Relaxed structures: CuGaC

In CuGaC, every Cu atom was replaced by Li or Ag. Each began in the structure of CuGaC, and the atoms and the lattice relaxed within its symmetry.

CuGaC (F-43m), unstable to distortion according to a learned potential, relaxed in BLYP (VASP):
{"group": "F-43m", "cell": {"a": 5.262}, "sites": [["C", "4a", 0, 0, 0], ["Cu", "4d", 0.25, 0.25, 0.75], ["Ga", "4c", 0.25, 0.25, 0.25]]}

CuGaC (F-43m), unstable to distortion according to a learned potential, relaxed in r2SCAN (VASP):
{"group": "F-43m", "cell": {"a": 5.099}, "sites": [["C", "4a", 0, 0, 0], ["Cu", "4d", 0.25, 0.25, 0.75], ["Ga", "4c", 0.25, 0.25, 0.25]]}

LiGaC (F-43m), relaxed in BLYP (VASP):
{"group": "F-43m", "cell": {"a": 5.055}, "sites": [["C", "4a", 0, 0, 0], ["Ga", "4c", 0.25, 0.25, 0.25], ["Li", "4d", 0.25, 0.25, 0.75]]}

AgGaC (F-43m), unstable to distortion according to a learned potential, relaxed in BLYP (VASP):
{"group": "F-43m", "cell": {"a": 5.692}, "sites": [["Ag", "4d", 0.25, 0.25, 0.75], ["C", "4a", 0, 0, 0], ["Ga", "4c", 0.25, 0.25, 0.25]]}

AgGaC (F-43m), unstable to distortion according to a learned potential, relaxed in r2SCAN (VASP):
{"group": "F-43m", "cell": {"a": 5.498}, "sites": [["Ag", "4d", 0.25, 0.25, 0.75], ["C", "4a", 0, 0, 0], ["Ga", "4c", 0.25, 0.25, 0.25]]}
